Relaxed structures: KFeF3

The amount of O in KFeF3 was varied, by putting it in place of one F atom in cells of 40, 20 and 10 atoms. In each cell the atoms and the lattice relaxed.

KFeF3 (Pm-3m), spin-polarized, relaxed in r2SCAN (our DFT code):
{"group": "Pm-3m", "cell": {"a": 4.09}, "sites": [["F", "3c", 0, 0.5, 0.5], ["Fe", "1b", 0.5, 0.5, 0.5], ["K", "1a", 0, 0, 0]]}

KFeF3 (Pm-3m), spin-polarized, relaxed in AM05 (Quantum ESPRESSO):
{"group": "Pm-3m", "cell": {"a": 4.109}, "sites": [["F", "3c", 0, 0.5, 0.5], ["Fe", "1b", 0.5, 0.5, 0.5], ["K", "1a", 0, 0, 0]]}

KFeF3 (Pm-3m), spin-polarized, relaxed in r2SCAN+rVV10 (our DFT code):
{"group": "Pm-3m", "cell": {"a": 4.071}, "sites": [["F", "3c", 0, 0.5, 0.5], ["Fe", "1b", 0.5, 0.5, 0.5], ["K", "1a", 0, 0, 0]]}

O substituting for F in KFeF3 (Pm-3m), 4.17% O, spin-polarized, relaxed in r2SCAN (our DFT code):
{"group": "P4/mmm", "cell": {"a": 8.235, "c": 8.103}, "sites": [["F", "1b", 0, 0, 0.5], ["F", "1c", 0.5, 0.5, 0], ["F", "1d", 0.5, 0.5, 0.5], ["F", "2e", 0, 0.5, 0.5], ["F", "2f", 0, 0.5, 0], ["F", "8s", 0, 0.2581, 0.258], ["F", "8t", 0.2502, 0.5, 0.2493], ["Fe", "2g", 0, 0, 0.2319], ["Fe", "2h", 0.5, 0.5, 0.2499], ["Fe", "4i", 0, 0.5, 0.2507], ["K", "4j", 0.2472, 0.2472, 0], ["K", "4k", 0.2469, 0.2469, 0.5], ["O", "1a", 0, 0, 0]]}

O substituting for F in KFeF3 (Pm-3m), 4.17% O, spin-polarized, relaxed in PBEsol (our DFT code):
{"group": "P4/mmm", "cell": {"a": 8.174, "c": 8.09}, "sites": [["F", "1b", 0, 0, 0.5], ["F", "1c", 0.5, 0.5, 0], ["F", "1d", 0.5, 0.5, 0.5], ["F", "2e", 0, 0.5, 0.5], ["F", "2f", 0, 0.5, 0], ["F", "8s", 0, 0.2529, 0.2557], ["F", "8t", 0.2503, 0.5, 0.2494], ["Fe", "2g", 0, 0, 0.2309], ["Fe", "2h", 0.5, 0.5, 0.2501], ["Fe", "4i", 0, 0.5, 0.2503], ["K", "4j", 0.246, 0.246, 0], ["K", "4k", 0.2444, 0.2444, 0.5], ["O", "1a", 0, 0, 0]]}

O substituting for F in KFeF3 (Pm-3m), 4.17% O, spin-polarized, relaxed in r2SCAN+rVV10 (our DFT code):
{"group": "P4/mmm", "cell": {"a": 8.194, "c": 8.07}, "sites": [["F", "1b", 0, 0, 0.5], ["F", "1c", 0.5, 0.5, 0], ["F", "1d", 0.5, 0.5, 0.5], ["F", "2e", 0, 0.5, 0.5], ["F", "2f", 0, 0.5, 0], ["F", "8s", 0, 0.2576, 0.2586], ["F", "8t", 0.2502, 0.5, 0.2492], ["Fe", "2g", 0, 0, 0.2326], ["Fe", "2h", 0.5, 0.5, 0.2498], ["Fe", "4i", 0, 0.5, 0.2507], ["K", "4j", 0.2472, 0.2472, 0], ["K", "4k", 0.2471, 0.2471, 0.5], ["O", "1a", 0, 0, 0]]}

O substituting for F in KFeF3 (Pm-3m), 4.17% O, spin-polarized, relaxed in HISS (our DFT code):
{"group": "P4/mmm", "cell": {"a": 8.295, "c": 8.097}, "sites": [["F", "1b", 0, 0, 0.5], ["F", "1c", 0.5, 0.5, 0], ["F", "1d", 0.5, 0.5, 0.5], ["F", "2e", 0, 0.5, 0.5], ["F", "2f", 0, 0.5, 0], ["F", "8s", 0, 0.2614, 0.2589], ["F", "8t", 0.2479, 0.5, 0.2497], ["Fe", "2g", 0, 0, 0.2329], ["Fe", "2h", 0.5, 0.5, 0.2493], ["Fe", "4i", 0, 0.5, 0.251], ["K", "4j", 0.243, 0.243, 0], ["K", "4k", 0.246, 0.246, 0.5], ["O", "1a", 0, 0, 0]]}

O substituting for F in KFeF3 (Pm-3m), 4.17% O, spin-polarized, relaxed in HSE06 (our DFT code):
{"group": "P4/mmm", "cell": {"a": 8.333, "c": 8.12}, "sites": [["F", "1b", 0, 0, 0.5], ["F", "1c", 0.5, 0.5, 0], ["F", "1d", 0.5, 0.5, 0.5], ["F", "2e", 0, 0.5, 0.5], ["F", "2f", 0, 0.5, 0], ["F", "8s", 0, 0.262, 0.2584], ["F", "8t", 0.248, 0.5, 0.2496], ["Fe", "2g", 0, 0, 0.2322], ["Fe", "2h", 0.5, 0.5, 0.2495], ["Fe", "4i", 0, 0.5, 0.2509], ["K", "4j", 0.2441, 0.2441, 0], ["K", "4k", 0.2463, 0.2463, 0.5], ["O", "1a", 0, 0, 0]]}

O substituting for F in KFeF3 (Pm-3m), 8.33% O, spin-polarized, relaxed in r2SCAN (our DFT code):
{"group": "I4/mmm", "cell": {"a": 8.232, "c": 7.99}, "sites": [["F", "2b", 0, 0, 0.5], ["F", "4c", 0, 0.5, 0], ["F", "16n", 0, 0.2557, 0.259], ["Fe", "4d", 0, 0.5, 0.25], ["Fe", "4e", 0, 0, 0.234], ["K", "8h", 0.2495, 0.2495, 0], ["O", "2a", 0, 0, 0]]}

O substituting for F in KFeF3 (Pm-3m), 8.33% O, spin-polarized, relaxed in PBEsol (our DFT code):
{"group": "I4/mmm", "cell": {"a": 8.18, "c": 8.013}, "sites": [["F", "2b", 0, 0, 0.5], ["F", "4c", 0, 0.5, 0], ["F", "16n", 0, 0.2526, 0.2563], ["Fe", "4d", 0, 0.5, 0.25], ["Fe", "4e", 0, 0, 0.2324], ["K", "8h", 0.2491, 0.2491, 0.5], ["O", "2a", 0, 0, 0]]}

O substituting for F in KFeF3 (Pm-3m), 8.33% O, spin-polarized, relaxed in r2SCAN+rVV10 (our DFT code):
{"group": "I4/mmm", "cell": {"a": 8.187, "c": 7.964}, "sites": [["F", "2b", 0, 0, 0.5], ["F", "4c", 0, 0.5, 0], ["F", "16n", 0, 0.2552, 0.2595], ["Fe", "4d", 0, 0.5, 0.25], ["Fe", "4e", 0, 0, 0.2345], ["K", "8h", 0.2493, 0.2493, 0], ["O", "2a", 0, 0, 0]]}

O substituting for F in KFeF3 (Pm-3m), 16.7% O, spin-polarized, relaxed in r2SCAN (our DFT code):
{"group": "I4/mmm", "cell": {"a": 5.815, "c": 7.894}, "sites": [["F", "2a", 0, 0, 0], ["F", "8f", 0.25, 0.25, 0.25], ["Fe", "4e", 0, 0, 0.2662], ["K", "4c", 0, 0.5, 0], ["O", "2b", 0, 0, 0.5]]}

O substituting for F in KFeF3 (Pm-3m), 16.7% O, spin-polarized, relaxed in PBEsol (our DFT code):
{"group": "I4/mmm", "cell": {"a": 5.794, "c": 7.857}, "sites": [["F", "2a", 0, 0, 0], ["F", "8f", 0.25, 0.25, 0.25], ["Fe", "4e", 0, 0, 0.2662], ["K", "4c", 0, 0.5, 0], ["O", "2b", 0, 0, 0.5]]}

O substituting for F in KFeF3 (Pm-3m), 16.7% O, spin-polarized, relaxed in AM05 (Quantum ESPRESSO):
{"group": "I4/mmm", "cell": {"a": 5.831, "c": 7.909}, "sites": [["F", "2a", 0, 0, 0], ["F", "8f", 0.25, 0.25, 0.25], ["Fe", "4e", 0, 0, 0.267], ["K", "4c", 0, 0.5, 0], ["O", "2b", 0, 0, 0.5]]}

O substituting for F in KFeF3 (Pm-3m), 16.7% O, spin-polarized, relaxed in r2SCAN+rVV10 (our DFT code):
{"group": "I4/mmm", "cell": {"a": 5.786, "c": 7.868}, "sites": [["F", "2a", 0, 0, 0], ["F", "8f", 0.25, 0.25, 0.25], ["Fe", "4e", 0, 0, 0.2658], ["K", "4c", 0, 0.5, 0], ["O", "2b", 0, 0, 0.5]]}

O substituting for F in KFeF3 (Pm-3m), 16.7% O, spin-polarized, relaxed in HISS (our DFT code):
{"group": "I4/mmm", "cell": {"a": 5.802, "c": 7.925}, "sites": [["F", "2a", 0, 0, 0], ["F", "8f", 0.25, 0.25, 0.25], ["Fe", "4e", 0, 0, 0.2677], ["K", "4c", 0, 0.5, 0], ["O", "2b", 0, 0, 0.5]]}

O substituting for F in KFeF3 (Pm-3m), 16.7% O, spin-polarized, relaxed in HSE06 (our DFT code):
{"group": "I4/mmm", "cell": {"a": 5.837, "c": 7.942}, "sites": [["F", "2a", 0, 0, 0], ["F", "8f", 0.25, 0.25, 0.25], ["Fe", "4e", 0, 0, 0.2676], ["K", "4c", 0, 0.5, 0], ["O", "2b", 0, 0, 0.5]]}
